Relaxed structures from a DFT study of S on O's site in HfO2 (P42/nmc)

They can include metastable forms and reference structures, such as a clean host or a free molecule. Learned potentials proposed many of the starting structures, and made any amorphous part.

A periodic cell (Hf20O39S), relaxed in r2SCAN:
60
Lattice="3.5764 7.1528 -5.2019 3.5764 7.1528 5.2019 7.1528 -3.5764 -5.2019" pbc="T T T"
O 9.618 2.546 -7.948
O 7.997 4.452 -7.61
Hf 6.303 4.407 -6.467
Hf 9.748 4.454 -6.482
O 6.685 6.242 -5.75
O 6.318 2.607 -5.487
O 9.962 2.717 -5.413
O 9.884 6.183 -5.414
O 13.353 9.811 -5.383
O 8.099 4.404 -4.949
O 4.558 4.491 -4.949
O 8.241 8.055 -4.912
O 8.273 0.949 -4.793
O 11.516 8.041 -4.789
Hf 7.954 6.26 -3.975
Hf 8.004 9.859 -3.975
Hf 11.532 9.911 -3.976
Hf 4.494 2.655 -3.926
Hf 8.056 2.75 -3.81
Hf 11.546 6.255 -3.812
Hf 7.953 -0.639 -3.696
Hf 4.254 6.022 -3.663
O 2.698 2.566 -2.981
O 6.195 5.996 -3.031
O 6.253 2.835 -2.92
O 9.804 9.726 -2.875
O 6.241 9.942 -2.885
O 6.213 -0.92 -2.761
O 9.861 2.661 -2.805
O 9.717 6.23 -2.832
O 4.628 0.979 -2.411
O 7.887 7.993 -2.407
O 4.364 4.441 -2.278
O 8.069 4.403 -2.325
O 8.13 11.688 -2.316
O 8.018 0.938 -2.206
O 4.403 7.875 -2.208
O 11.563 7.76 -2.142
Hf 2.781 0.915 -1.535
Hf 6.231 4.496 -1.363
Hf 9.667 8.023 -1.407
Hf 9.806 4.521 -1.295
Hf 6.348 11.687 -1.311
Hf 2.588 4.487 -1.2
Hf 6.179 8.127 -1.242
Hf 6.253 0.859 -1.141
O 3.05 2.703 -0.419
O 6.376 6.289 -0.419
O 6.333 2.729 -0.298
O 6.309 9.931 -0.319
O 9.843 6.344 -0.202
O 8.098 4.522 0.234
O 8.033 8.087 0.196
S 1.163 0.879 0.315
O 4.634 4.533 0.322
O 4.61 8.088 0.312
Hf 8.065 6.301 1.228
Hf 4.452 6.314 1.291
O 6.294 6.471 2.16
O 4.419 8.084 2.838

A periodic cell (Hf20O39S, charge +2), relaxed in r2SCAN:
60
Lattice="3.5764 7.1528 -5.2019 3.5764 7.1528 5.2019 7.1528 -3.5764 -5.2019" pbc="T T T"
O 9.699 2.586 -7.989
O 8.082 4.581 -7.629
Hf 6.344 4.442 -6.537
Hf 9.852 4.453 -6.475
O 6.476 6.197 -5.561
O 9.922 2.643 -5.469
O 6.26 2.68 -5.513
O 9.888 6.261 -5.54
O 13.324 9.805 -5.432
O 8.073 0.976 -4.955
O 4.449 4.388 -4.961
O 8.14 4.433 -5.013
O 8.109 8.028 -5.011
O 11.533 8.083 -4.934
Hf 11.577 6.322 -3.976
Hf 8.081 9.797 -3.978
Hf 11.583 9.876 -3.976
Hf 4.433 2.586 -3.882
Hf 8.085 2.78 -3.878
Hf 7.976 6.211 -3.939
Hf 8.182 -0.552 -3.711
Hf 4.315 5.912 -3.712
O 6.35 -0.75 -2.918
O 2.589 2.421 -2.883
O 6.258 2.687 -2.929
O 9.928 2.935 -2.873
O 9.837 5.975 -2.946
O 6.159 6.104 -2.93
O 9.833 9.834 -2.884
O 6.383 9.931 -2.795
O 4.624 0.92 -2.435
O 7.899 4.447 -2.431
O 8.006 7.933 -2.427
O 8.183 1.04 -2.318
O 4.328 4.322 -2.32
O 11.534 7.877 -2.337
O 4.47 8.042 -2.34
O 8.137 11.788 -2.342
Hf 2.979 0.874 -1.326
Hf 6.361 0.906 -1.315
Hf 2.526 4.451 -1.265
Hf 6.153 4.461 -1.324
Hf 9.542 4.495 -1.32
Hf 6.238 8.067 -1.273
Hf 9.747 8.072 -1.338
Hf 6.414 11.649 -1.267
O 6.26 2.685 -0.301
O 6.209 6.257 -0.343
O 9.635 6.321 -0.347
O 6.175 9.878 -0.273
O 2.784 2.717 -0.241
O 7.991 4.49 0.192
O 7.956 8.083 0.186
O 4.563 4.439 0.265
O 4.472 8.049 0.343
S 0.909 0.895 0.389
Hf 4.516 6.199 1.224
Hf 8.112 6.306 1.262
O 6.255 6.545 2.252
O 4.473 8.049 3.913

A periodic cell (Hf20O39S, charge +4), relaxed in r2SCAN:
60
Lattice="3.5764 7.1528 -5.2019 3.5764 7.1528 5.2019 7.1528 -3.5764 -5.2019" pbc="T T T"
O 9.491 2.666 -7.759
O 7.952 4.632 -7.623
Hf 6.219 4.286 -6.555
Hf 9.806 4.503 -6.423
O 6.428 6.285 -5.735
O 6.052 2.563 -5.582
O 9.804 6.32 -5.354
O 6.477 -1.002 -5.285
O 9.873 2.72 -5.279
O 8.09 8.118 -5.151
O 13.395 9.966 -5.167
S 5.315 7.244 -5.111
O 7.995 4.442 -5.03
O 4.471 4.518 -4.954
O 11.663 8.143 -4.977
O 7.988 1.041 -4.911
Hf 4.513 2.581 -4.12
Hf 11.613 6.379 -3.994
Hf 8.026 9.772 -3.961
Hf 11.516 9.995 -3.966
Hf 8.108 6.226 -3.896
Hf 8.089 -0.661 -3.794
Hf 8.143 2.808 -3.801
Hf 4.108 5.985 -3.48
O 6.164 6.204 -3.139
O 6.273 2.885 -2.998
O 6.287 9.635 -2.942
O 9.799 9.853 -2.889
O 9.937 5.985 -2.786
O 6.353 -0.881 -2.701
O 9.891 2.882 -2.675
O 4.781 1.004 -2.586
O 8.111 7.852 -2.478
O 8.182 0.922 -2.376
O 7.957 4.58 -2.409
O 4.356 7.888 -2.422
O 8.065 11.745 -2.378
O 4.24 4.364 -2.302
O 11.562 7.828 -2.326
Hf 3.067 1.149 -1.599
Hf 6.142 4.428 -1.404
Hf 6.262 8.04 -1.413
Hf 6.384 0.883 -1.265
Hf 9.608 4.493 -1.262
Hf 9.821 7.885 -1.301
Hf 6.387 11.797 -1.187
Hf 2.482 4.553 -1.124
O 5.889 6.239 -0.526
O 6.309 9.878 -0.401
O 2.504 2.714 -0.31
O 6.345 2.714 -0.323
O 7.966 7.876 0.075
O 7.962 4.614 0.154
O 4.416 4.37 0.25
O 4.389 8.12 0.323
Hf 4.529 6.2 1.155
Hf 8.161 6.288 1.394
O 6.278 6.683 2.116
O 6.23 9.595 2.15
O 4.581 7.716 3.926

A periodic cell (Hf20O39S, charge -2), relaxed in r2SCAN:
60
Lattice="3.5764 7.1528 -5.2019 3.5764 7.1528 5.2019 7.1528 -3.5764 -5.2019" pbc="T T T"
O 9.844 2.577 -8.106
O 8.256 4.542 -7.618
Hf 6.473 4.503 -6.627
Hf 9.906 4.331 -6.418
O 10.161 6.22 -5.799
O 9.59 2.517 -5.561
O 6.331 2.819 -5.475
O 6.179 6.078 -5.233
O 8.25 7.818 -5.125
S 7.623 -2.634 -4.951
O 7.931 0.739 -5.011
O 8.156 4.543 -5.024
O 11.623 8.007 -4.91
O 4.129 4.475 -4.669
Hf 8.024 2.692 -3.969
Hf 11.562 6.139 -4.047
Hf 8.105 9.604 -4.039
Hf 11.632 9.814 -3.992
Hf 7.857 6.248 -3.841
Hf 8.387 -0.773 -3.656
Hf 4.371 2.662 -3.748
Hf 4.612 6.15 -3.648
O 6.34 -0.564 -3.155
O 9.749 5.971 -3.177
O 9.837 2.851 -3.06
O 6.236 2.428 -2.999
O 9.796 10.024 -2.864
O 2.556 2.819 -2.845
O 6.599 10.066 -2.634
O 6.281 6.157 -2.501
O 8.179 8.008 -2.489
O 8.212 0.932 -2.373
O 7.806 4.302 -2.429
O 11.427 8.064 -2.395
O 4.356 1.016 -2.34
O 4.535 8.149 -2.248
O 4.469 4.405 -2.125
O 8.101 12.085 -1.957
Hf 9.705 4.451 -1.669
Hf 6.278 0.866 -1.479
Hf 2.479 4.391 -1.416
Hf 6.403 8.082 -1.398
Hf 9.806 8.146 -1.194
Hf 2.685 0.785 -1.062
Hf 6.307 11.62 -1.107
Hf 6.21 4.572 -1.007
O 9.275 6.275 -0.665
O 9.348 2.736 -0.495
O 6.213 2.602 -0.309
O 2.845 2.734 -0.185
O 6.109 9.719 -0.206
O 6.258 6.443 -0.076
O 8.075 8.21 0.198
O 4.244 7.867 0.312
O 7.772 4.499 0.355
O 4.687 4.473 0.547
Hf 8.133 6.321 1.201
Hf 4.636 6.255 1.519
O 6.449 6.263 2.51
O 4.581 8.038 2.821

A periodic cell (Hf20O39S, charge -4), relaxed in r2SCAN:
60
Lattice="3.5764 7.1528 -5.2019 3.5764 7.1528 5.2019 7.1528 -3.5764 -5.2019" pbc="T T T"
O 9.688 2.45 -8.1
O 9.661 6.007 -7.951
O 7.997 4.107 -7.351
Hf 6.205 4.576 -6.568
Hf 9.783 4.364 -6.425
O 6.731 6.267 -5.655
O 10.174 2.532 -5.582
O 6.3 2.777 -5.471
O 9.948 6.199 -5.469
O 13.318 9.9 -5.523
O 8.294 0.979 -5.072
O 4.556 4.507 -4.914
O 11.625 8.051 -4.926
O 8.332 4.362 -4.788
O 8.402 8.03 -4.809
Hf 7.667 -0.523 -3.899
Hf 4.667 2.656 -3.912
Hf 8.038 6.207 -3.931
Hf 11.572 6.3 -3.913
Hf 7.901 9.826 -3.908
Hf 11.485 9.883 -3.903
Hf 7.93 2.607 -3.848
Hf 4.362 6.024 -3.608
O 9.778 2.447 -3.005
O 2.719 2.727 -3.045
O 6.301 6.045 -2.953
O 6.069 9.884 -2.999
O 9.814 6.245 -2.853
O 9.7 9.795 -2.875
O 6.273 2.99 -2.796
O 4.526 0.992 -2.415
O 7.918 8.048 -2.37
O 11.435 8.071 -2.419
O 7.926 0.908 -2.321
O 7.983 11.614 -2.269
O 4.458 4.495 -2.189
O 8.153 4.464 -2.195
O 4.394 7.732 -2.213
Hf 2.612 1.044 -1.549
Hf 2.509 4.311 -1.431
Hf 9.702 8.172 -1.356
Hf 9.956 4.614 -1.309
Hf 6.14 8.178 -1.322
Hf 6.166 11.748 -1.335
Hf 6.186 0.854 -1.196
Hf 6.326 4.51 -1.218
O 3.322 2.703 -0.477
O 6.319 6.376 -0.361
O 6.138 9.954 -0.418
O 6.508 2.658 -0.345
O 9.685 6.389 -0.269
O 7.849 8.221 0.115
O 4.546 8.083 0.275
S 1.155 0.901 0.36
O 7.979 4.582 0.449
O 4.935 4.429 0.464
Hf 4.438 6.232 1.203
Hf 8.053 6.494 1.206
O 6.315 6.218 2.262
O 4.4 7.793 2.686

A periodic cell (Hf20O39S, charge -3, atomic moments summing to 0.7 μB), relaxed in r2SCAN:
60
Lattice="3.5764 7.1528 -5.2019 3.5764 7.1528 5.2019 7.1528 -3.5764 -5.2019" pbc="T T T"
O 9.651 2.364 -8.101
O 9.649 5.981 -7.99
O 8.014 4.095 -7.352
Hf 6.218 4.52 -6.576
Hf 9.796 4.427 -6.405
O 6.712 6.215 -5.678
O 10.168 2.575 -5.577
O 9.977 6.256 -5.515
O 13.328 9.901 -5.468
O 6.33 2.794 -5.403
O 8.391 0.956 -4.977
O 4.451 4.464 -4.951
O 8.344 8.018 -4.865
O 11.553 8.125 -4.862
O 8.351 4.372 -4.779
Hf 11.583 6.315 -3.961
Hf 7.936 9.821 -3.96
Hf 8.025 6.219 -3.928
Hf 11.486 9.956 -3.892
Hf 7.691 -0.55 -3.836
Hf 7.957 2.615 -3.824
Hf 4.663 2.676 -3.843
Hf 4.31 6.053 -3.674
O 2.704 2.686 -3.033
O 6.257 6.021 -3.006
O 6.133 9.841 -3
O 9.814 2.6 -2.917
O 9.809 6.124 -2.924
O 9.715 9.768 -2.828
O 6.288 2.889 -2.716
O 4.578 0.967 -2.435
O 7.939 7.977 -2.381
O 7.986 0.912 -2.29
O 4.461 4.47 -2.268
O 4.377 7.729 -2.25
O 11.449 7.839 -2.261
O 8.003 11.649 -2.303
O 8.088 4.438 -2.187
Hf 2.72 0.928 -1.549
Hf 2.562 4.381 -1.383
Hf 9.908 4.542 -1.384
Hf 6.133 8.193 -1.365
Hf 9.686 8.176 -1.292
Hf 6.239 11.752 -1.3
Hf 6.235 0.95 -1.174
Hf 6.278 4.545 -1.23
O 3.279 2.686 -0.521
O 6.325 6.397 -0.388
O 5.973 9.963 -0.444
O 9.736 6.348 -0.322
O 6.395 2.722 -0.25
O 7.832 8.291 0.092
S 1.16 0.945 0.302
O 4.511 8.078 0.252
O 4.831 4.476 0.416
O 7.973 4.599 0.424
Hf 4.454 6.28 1.22
Hf 8.087 6.525 1.156
O 6.341 6.241 2.236
O 4.473 7.915 2.712

A periodic cell (Hf20O39S, charge -1, atomic moments summing to 0.7 μB), relaxed in r2SCAN:
60
Lattice="3.5764 7.1528 -5.2019 3.5764 7.1528 5.2019 7.1528 -3.5764 -5.2019" pbc="T T T"
O 9.823 2.575 -8.102
O 8.242 4.563 -7.616
Hf 6.465 4.522 -6.605
Hf 9.918 4.343 -6.442
O 10.079 6.21 -5.739
O 9.677 2.536 -5.554
O 6.278 2.812 -5.473
O 6.201 6.147 -5.282
O 7.936 0.801 -5.003
O 8.131 4.51 -5.022
O 8.177 7.87 -5.038
O 11.586 8.002 -4.917
O 4.16 4.441 -4.7
Hf 8.021 2.694 -3.964
Hf 11.571 6.163 -4.016
Hf 8.124 9.66 -4.014
Hf 11.636 9.808 -4.001
Hf 7.894 6.217 -3.856
Hf 8.342 -0.722 -3.665
Hf 4.407 2.644 -3.747
Hf 4.558 6.093 -3.686
O 6.339 -0.566 -3.12
O 9.83 2.854 -3.052
O 9.757 5.976 -3.15
O 6.249 2.489 -2.956
O 9.821 9.987 -2.851
O 2.584 2.74 -2.813
O 6.56 10.058 -2.685
O 6.254 6.195 -2.602
O 8.195 0.954 -2.351
O 7.834 4.344 -2.424
O 8.085 8.02 -2.444
O 11.441 8.002 -2.382
O 4.408 1.01 -2.303
O 4.545 8.187 -2.254
O 4.457 4.414 -2.14
O 8.113 12.053 -1.998
Hf 9.718 4.449 -1.61
Hf 6.299 0.86 -1.431
Hf 2.485 4.385 -1.382
Hf 6.334 8.051 -1.269
Hf 2.683 0.83 -1.205
Hf 9.771 8.152 -1.228
Hf 6.225 4.525 -1.074
Hf 6.324 11.617 -1.144
O 9.312 6.286 -0.644
O 9.404 2.71 -0.473
O 6.218 2.603 -0.295
O 2.825 2.722 -0.178
O 6.119 9.762 -0.208
O 6.274 6.361 -0.123
O 8.036 8.175 0.242
S 0.505 0.944 0.255
O 7.811 4.47 0.32
O 4.365 7.902 0.274
O 4.683 4.464 0.525
Hf 8.155 6.273 1.199
Hf 4.608 6.242 1.477
O 6.43 6.295 2.459
O 4.546 8.022 2.815

A periodic cell (Hf20O39S, charge +1, atomic moments summing to 0.8 μB), relaxed in r2SCAN:
60
Lattice="3.5764 7.1528 -5.2019 3.5764 7.1528 5.2019 7.1528 -3.5764 -5.2019" pbc="T T T"
O 9.816 2.617 -7.957
O 8.201 4.554 -7.637
Hf 6.412 4.512 -6.617
Hf 9.923 4.373 -6.413
O 10.096 6.265 -5.655
O 6.318 2.774 -5.477
O 6.298 6.191 -5.456
O 9.869 2.566 -5.432
O 13.486 9.943 -5.41
O 8.172 4.491 -5.031
O 8.123 7.931 -5.028
O 8.001 0.873 -4.922
O 4.335 4.361 -4.821
O 11.821 8.099 -4.84
Hf 11.617 6.214 -3.998
Hf 8.114 9.681 -3.985
Hf 7.989 2.738 -3.946
Hf 7.904 6.232 -3.911
Hf 11.648 9.854 -3.9
Hf 4.407 2.596 -3.809
Hf 4.412 5.977 -3.734
Hf 8.228 -0.619 -3.557
O 6.272 -0.578 -3.072
O 9.777 6.036 -3.118
O 6.237 2.611 -2.881
O 9.761 2.783 -2.905
O 9.839 9.929 -2.852
O 2.626 2.688 -2.795
O 6.169 6.329 -2.831
O 6.493 10.04 -2.722
O 7.857 4.462 -2.46
O 4.436 0.978 -2.362
O 8.053 8.023 -2.439
O 11.51 7.963 -2.292
O 4.507 8.294 -2.252
O 8.134 0.966 -2.227
O 4.433 4.424 -2.213
O 8.114 11.968 -2.133
Hf 9.711 4.529 -1.606
Hf 2.68 0.789 -1.431
Hf 6.217 0.86 -1.389
Hf 2.538 4.364 -1.263
Hf 6.272 8.011 -1.257
Hf 9.759 8.144 -1.271
Hf 6.221 4.399 -1.183
Hf 6.358 11.615 -1.16
O 9.435 6.287 -0.582
O 6.306 6.232 -0.277
O 6.262 2.583 -0.244
O 6.187 9.78 -0.214
O 2.7 2.595 -0.145
O 7.967 4.392 0.189
O 4.481 7.941 0.246
O 8.022 8.114 0.222
S 0.699 0.96 0.25
O 4.582 4.395 0.399
Hf 8.114 6.217 1.14
Hf 4.457 6.202 1.372
O 6.358 6.302 2.295
O 4.483 8.005 2.757

A periodic cell (Hf20O39S, charge +3, atomic moments summing to 0.8 μB), relaxed in r2SCAN:
60
Lattice="3.5764 7.1528 -5.2019 3.5764 7.1528 5.2019 7.1528 -3.5764 -5.2019" pbc="T T T"
O 9.552 2.541 -7.864
O 8.009 4.528 -7.667
Hf 6.271 4.438 -6.528
Hf 9.801 4.455 -6.461
O 5.98 2.634 -5.654
O 6.654 6.246 -5.699
O 9.963 2.673 -5.361
O 9.862 6.256 -5.424
O 13.409 9.951 -5.276
O 8.159 8.127 -5.077
O 8.041 1.129 -4.957
O 8.081 4.371 -5.05
O 4.477 4.536 -5.025
O 11.674 8.097 -4.922
Hf 4.484 2.603 -4.053
Hf 7.967 6.22 -3.999
Hf 11.531 9.984 -4.015
Hf 11.617 6.341 -3.918
Hf 7.943 9.787 -3.874
Hf 8.015 -0.482 -3.824
Hf 8.2 2.826 -3.775
Hf 4.196 5.94 -3.589
O 6.273 2.864 -3.076
O 6.154 5.95 -3.092
O 2.642 2.315 -2.961
O 9.811 9.699 -2.965
O 9.838 6.043 -2.857
O 6.377 -0.935 -2.758
O 6.184 9.8 -2.827
O 10.006 2.921 -2.731
O 4.787 0.937 -2.525
O 7.927 7.886 -2.471
O 4.24 4.281 -2.373
O 7.975 4.491 -2.424
O 8.086 11.654 -2.435
O 8.152 1.055 -2.343
O 4.408 7.74 -2.303
O 11.559 7.731 -2.259
Hf 3.091 0.896 -1.48
Hf 6.132 4.427 -1.471
Hf 9.716 8.018 -1.417
Hf 9.584 4.575 -1.301
Hf 6.399 0.88 -1.21
Hf 2.513 4.501 -1.202
Hf 6.18 8.078 -1.25
Hf 6.397 11.75 -1.23
O 5.997 6.196 -0.465
O 6.466 2.721 -0.402
O 6.292 9.917 -0.303
O 2.625 2.643 -0.218
O 9.909 6.335 -0.161
O 7.91 7.94 0.136
O 4.46 4.316 0.194
O 8.031 4.617 0.154
S 1.161 0.858 0.374
O 4.506 8.085 0.358
Hf 4.555 6.15 1.123
Hf 8.175 6.295 1.341
O 6.28 6.529 2.192
O 4.547 7.997 3.965

A periodic cell (Hf20O39S, charge -3, atomic moments summing to 0.7 μB), relaxed in r2SCAN:
60
Lattice="3.5764 7.1528 -5.2019 3.5764 7.1528 5.2019 7.1528 -3.5764 -5.2019" pbc="T T T"
O 9.865 2.55 -8.097
O 8.266 4.519 -7.616
Hf 6.489 4.502 -6.631
Hf 9.93 4.296 -6.437
O 10.152 6.191 -5.816
O 9.604 2.488 -5.554
O 6.291 2.83 -5.454
O 6.204 6.104 -5.297
O 8.252 7.805 -5.128
O 7.918 0.732 -5.019
O 8.17 4.51 -5.039
O 11.546 8.021 -4.914
O 4.002 4.475 -4.703
Hf 11.55 6.139 -4.066
Hf 8.124 9.587 -4.051
Hf 8.025 2.703 -3.963
Hf 11.654 9.828 -3.984
Hf 7.807 6.199 -3.828
Hf 8.389 -0.793 -3.661
Hf 4.453 2.741 -3.735
Hf 4.692 6.081 -3.658
O 6.338 -0.572 -3.162
O 9.736 5.954 -3.181
O 6.28 2.361 -2.981
O 9.834 2.84 -3.041
O 2.566 2.831 -2.881
O 9.805 10.035 -2.862
O 6.619 10.065 -2.655
O 8.205 8.022 -2.502
O 8.21 0.893 -2.376
O 4.364 1.013 -2.356
O 7.802 4.292 -2.413
O 6.312 6.221 -2.388
O 11.418 8.069 -2.397
O 4.553 8.175 -2.249
O 4.487 4.362 -2.112
O 8.107 12.085 -1.958
Hf 9.713 4.465 -1.667
Hf 6.289 0.854 -1.455
Hf 2.476 4.38 -1.438
Hf 6.429 8.113 -1.41
Hf 9.802 8.155 -1.186
Hf 2.7 0.795 -1.074
Hf 6.296 11.63 -1.132
Hf 6.213 4.611 -0.967
O 9.263 6.286 -0.659
O 9.296 2.745 -0.509
O 6.195 2.621 -0.317
O 6.016 9.734 -0.257
O 2.854 2.738 -0.192
O 6.248 6.486 -0.018
O 8.063 8.255 0.189
S 0.479 0.9 0.26
O 4.203 7.852 0.324
O 7.762 4.526 0.383
O 4.697 4.481 0.556
Hf 8.123 6.374 1.213
Hf 4.642 6.259 1.53
O 6.459 6.254 2.52
O 4.59 8.041 2.81

A periodic cell (Hf20O39S, charge -4), relaxed in r2SCAN:
60
Lattice="3.5764 7.1528 -5.2019 3.5764 7.1528 5.2019 7.1528 -3.5764 -5.2019" pbc="T T T"
O 9.886 2.522 -8.101
O 8.242 4.381 -7.575
Hf 6.484 4.495 -6.589
Hf 9.944 4.266 -6.444
O 10.142 6.163 -5.825
O 9.639 2.463 -5.539
O 6.289 2.799 -5.446
O 6.215 6.145 -5.331
O 8.214 4.508 -5.053
O 8.254 7.79 -5.132
O 7.911 0.721 -5.029
O 11.46 8.045 -4.911
Hf 11.561 6.157 -4.082
Hf 8.122 9.568 -4.06
Hf 7.995 2.76 -3.953
Hf 11.651 9.865 -3.963
Hf 7.778 6.15 -3.816
Hf 8.383 -0.809 -3.673
Hf 4.577 2.843 -3.721
Hf 4.732 5.999 -3.673
O 6.317 -0.616 -3.161
O 9.742 5.948 -3.176
O 9.831 2.817 -3.007
O 6.339 2.299 -2.931
O 2.593 2.857 -2.936
O 9.776 10.003 -2.837
O 6.633 10.087 -2.687
O 8.199 8.004 -2.516
O 8.199 0.832 -2.367
O 4.378 1.013 -2.38
O 7.838 4.299 -2.36
O 6.306 6.234 -2.359
O 11.417 8.062 -2.41
O 4.552 8.184 -2.252
O 4.483 4.364 -2.082
O 8.118 12.096 -1.955
Hf 9.748 4.485 -1.66
Hf 2.464 4.374 -1.452
Hf 6.306 0.836 -1.416
Hf 6.427 8.143 -1.43
Hf 9.799 8.154 -1.215
Hf 6.283 11.669 -1.172
Hf 2.729 0.81 -1.105
Hf 6.224 4.632 -0.946
O 9.253 6.297 -0.651
O 9.252 2.764 -0.497
O 6.178 2.641 -0.316
O 5.913 9.767 -0.344
O 2.864 2.738 -0.221
O 6.231 6.522 -0.01
O 8.038 8.314 0.164
S 0.499 0.864 0.268
O 4.18 7.85 0.343
O 7.734 4.569 0.437
O 7.51 11.632 0.46
O 4.716 4.484 0.576
Hf 8.107 6.475 1.199
Hf 4.645 6.257 1.534
O 6.484 6.229 2.521
O 4.62 8.046 2.802

A periodic cell (Hf20O39S, charge +4), relaxed in HSE06:
60
Lattice="3.5764 7.1528 -5.2019 3.5764 7.1528 5.2019 7.1528 -3.5764 -5.2019" pbc="T T T"
O 9.495 2.674 -7.739
O 7.957 4.621 -7.647
Hf 6.226 4.281 -6.562
Hf 9.802 4.508 -6.42
O 6.423 6.277 -5.721
O 6.064 2.566 -5.575
O 6.48 -1.006 -5.274
O 9.866 2.716 -5.265
O 9.805 6.33 -5.339
O 8.091 8.124 -5.168
O 13.404 9.969 -5.153
S 5.319 7.237 -5.114
O 7.99 4.437 -5.048
O 4.487 4.534 -4.972
O 11.67 8.146 -5.002
O 7.976 1.032 -4.927
Hf 4.51 2.592 -4.125
Hf 11.616 6.389 -4
Hf 8.022 9.776 -3.96
Hf 11.517 9.996 -3.967
Hf 8.101 6.227 -3.891
Hf 8.087 -0.67 -3.79
Hf 8.137 2.799 -3.804
Hf 4.105 5.99 -3.468
O 6.157 6.195 -3.102
O 6.27 2.879 -2.985
O 6.291 9.652 -2.919
O 9.797 9.844 -2.878
O 9.939 5.994 -2.774
O 6.346 -0.881 -2.679
O 9.884 2.874 -2.669
O 4.78 1.004 -2.603
O 8.107 7.86 -2.491
O 8.179 0.929 -2.391
O 7.962 4.571 -2.428
O 4.354 7.9 -2.435
O 8.067 11.735 -2.402
O 4.238 4.347 -2.304
O 11.568 7.842 -2.347
Hf 3.066 1.145 -1.602
Hf 6.138 4.429 -1.406
Hf 6.258 8.042 -1.406
Hf 6.384 0.889 -1.267
Hf 9.608 4.493 -1.268
Hf 9.825 7.886 -1.306
Hf 6.391 11.8 -1.194
Hf 2.482 4.549 -1.122
O 5.897 6.238 -0.505
O 6.308 9.884 -0.385
O 2.498 2.704 -0.288
O 6.34 2.715 -0.302
O 7.96 4.611 0.133
O 7.973 7.878 0.061
O 4.408 4.37 0.23
O 4.393 8.121 0.31
Hf 4.528 6.194 1.159
Hf 8.164 6.288 1.39
O 6.286 6.68 2.128
O 6.227 9.61 2.156
O 4.585 7.691 3.938

A periodic cell (Hf20O39S, charge +3, net moment 1 μB), relaxed in HSE06:
60
Lattice="3.5764 7.1528 -5.2019 3.5764 7.1528 5.2019 7.1528 -3.5764 -5.2019" pbc="T T T"
O 9.556 2.546 -7.84
O 8.012 4.531 -7.688
Hf 6.272 4.44 -6.533
Hf 9.802 4.453 -6.462
O 6.652 6.241 -5.692
O 5.989 2.635 -5.64
O 9.858 6.258 -5.403
O 9.955 2.665 -5.346
O 13.421 9.962 -5.257
O 8.074 4.361 -5.069
O 8.168 8.135 -5.095
O 8.035 1.112 -4.966
O 4.49 4.552 -5.04
O 11.679 8.098 -4.944
Hf 4.486 2.609 -4.059
Hf 7.964 6.223 -4.003
Hf 11.538 9.986 -4.014
Hf 11.622 6.349 -3.924
Hf 7.939 9.787 -3.865
Hf 8.007 -0.49 -3.813
Hf 8.196 2.818 -3.779
Hf 4.196 5.954 -3.582
O 6.274 2.86 -3.058
O 6.149 5.96 -3.073
O 2.639 2.319 -2.95
O 9.812 9.7 -2.95
O 9.843 6.052 -2.845
O 6.184 9.812 -2.805
O 6.371 -0.936 -2.733
O 10.001 2.918 -2.719
O 4.791 0.933 -2.549
O 7.928 7.89 -2.489
O 8.085 11.649 -2.456
O 8.149 1.061 -2.351
O 4.237 4.277 -2.385
O 7.979 4.494 -2.444
O 4.406 7.75 -2.318
O 11.562 7.742 -2.275
Hf 3.102 0.888 -1.488
Hf 6.131 4.424 -1.472
Hf 9.717 8.016 -1.418
Hf 9.582 4.576 -1.31
Hf 6.175 8.082 -1.252
Hf 6.398 0.88 -1.207
Hf 2.512 4.489 -1.198
Hf 6.401 11.757 -1.231
O 6.004 6.197 -0.452
O 6.462 2.719 -0.382
O 6.293 9.921 -0.287
O 2.599 2.617 -0.19
O 9.912 6.333 -0.145
O 8.022 4.614 0.132
O 7.91 7.941 0.116
O 4.449 4.304 0.17
O 4.505 8.083 0.35
S 1.174 0.865 0.363
Hf 4.553 6.137 1.12
Hf 8.176 6.29 1.332
O 6.282 6.524 2.199
O 4.552 7.996 3.981

A periodic cell (Hf20O39S, charge +2), relaxed in HSE06:
60
Lattice="3.5764 7.1528 -5.2019 3.5764 7.1528 5.2019 7.1528 -3.5764 -5.2019" pbc="T T T"
O 9.703 2.592 -7.968
O 8.077 4.58 -7.646
Hf 6.338 4.441 -6.536
Hf 9.852 4.451 -6.474
O 9.915 2.636 -5.454
O 6.26 2.679 -5.492
O 6.471 6.197 -5.548
O 9.886 6.259 -5.523
O 13.327 9.811 -5.41
O 8.063 0.957 -4.965
O 4.458 4.41 -4.972
O 8.137 4.427 -5.031
O 8.12 8.033 -5.03
O 11.541 8.087 -4.953
Hf 11.581 6.335 -3.981
Hf 8.079 9.798 -3.976
Hf 11.585 9.877 -3.974
Hf 4.437 2.595 -3.889
Hf 8.081 2.771 -3.883
Hf 7.976 6.215 -3.945
Hf 8.18 -0.566 -3.703
Hf 4.316 5.926 -3.701
O 6.35 -0.76 -2.895
O 2.592 2.43 -2.873
O 6.258 2.687 -2.908
O 9.926 2.927 -2.863
O 9.843 5.982 -2.936
O 6.159 6.113 -2.91
O 9.833 9.832 -2.865
O 6.378 9.926 -2.775
O 4.627 0.918 -2.459
O 7.897 4.449 -2.454
O 8.009 7.933 -2.444
O 11.536 7.889 -2.355
O 4.469 8.041 -2.357
O 8.134 11.775 -2.362
O 8.184 1.045 -2.329
O 4.326 4.316 -2.331
Hf 2.987 0.872 -1.337
Hf 6.362 0.905 -1.314
Hf 2.523 4.441 -1.265
Hf 6.153 4.46 -1.325
Hf 9.536 4.497 -1.331
Hf 6.237 8.069 -1.273
Hf 9.751 8.072 -1.337
Hf 6.417 11.659 -1.269
O 6.26 2.685 -0.278
O 6.211 6.259 -0.328
O 9.643 6.32 -0.33
O 6.182 9.885 -0.259
O 2.781 2.71 -0.22
O 4.555 4.435 0.245
O 7.98 4.487 0.172
O 7.958 8.088 0.168
O 4.472 8.049 0.336
S 0.91 0.898 0.373
Hf 4.513 6.186 1.218
Hf 8.112 6.302 1.257
O 6.251 6.54 2.261
O 4.473 8.049 3.919
